Relaxed structures: InGaAs2

Biaxial strain was applied to InGaAs2 in the (0001) plane. Positive strain is tensile. Indices refer to the conventional cell of the ordered crystal (R3m). On the cubic axes of the simpler crystal in which Ga and In aren't told apart, (0001) is of the type {111}. The atoms and the rest of the lattice relaxed, so that the only stress is the imposed one.

InGaAs2 (R3m), -1.2% biaxial strain in the (0001) plane, relaxed in PBEsol (VASP):
{"group": "R3m", "cell": {"a": 4.105, "c": 20.564}, "sites": [["As", "3a", 0, 0, 0.5043], ["As", "3a", 0, 0, 0.9941], ["Ga", "3a", 0, 0, 0.8753], ["In", "3a", 0, 0, 0.3763]]}

InGaAs2 (R3m), +2.4% biaxial strain in the (0001) plane, other dimensions held, relaxed in PBEsol (VASP):
{"group": "R3m", "cell": {"a": 4.255, "c": 20.427}, "sites": [["As", "3a", 0, 0, 0.5049], ["As", "3a", 0, 0, 0.9956], ["Ga", "3a", 0, 0, 0.8748], ["In", "3a", 0, 0, 0.3747]]}
